Relaxed structures: InBi

Films of InBi with (100) faces were cut to different thicknesses. Each has the bulk's composition, and bare surfaces. The in-plane lattice was held at the bulk's, and all atoms relaxed.

The (100) surface of InBi (P4/nmm), 9.7 Å film, relaxed in PBEsol (GPAW):
8
Lattice="4.8729 0 0 0 4.9098 0 0 0 20.3094" pbc="T T F"
In 2.436 4.811 6.561
Bi 0 2.913 6.703
Bi 2.436 2.064 8.793
In 0 0.028 9.046
In 2.436 4.881 11.263
Bi 0 2.846 11.516
Bi 2.436 1.997 13.606
In 0 0.098 13.748

The (100) surface of InBi (P4/nmm), 12.2 Å film, relaxed in PBEsol (GPAW):
10
Lattice="4.8729 0 0 0 4.9098 0 0 0 22.7459" pbc="T T F"
Bi 0 2.998 6.591
In 2.436 4.832 6.556
Bi 2.436 2.044 8.835
In 0 0.007 9.001
In 2.436 0.02 11.373
Bi 0 2.846 11.373
In 0 0.007 13.744
Bi 2.436 2.044 13.91
Bi 0 2.998 16.155
In 2.436 4.832 16.19
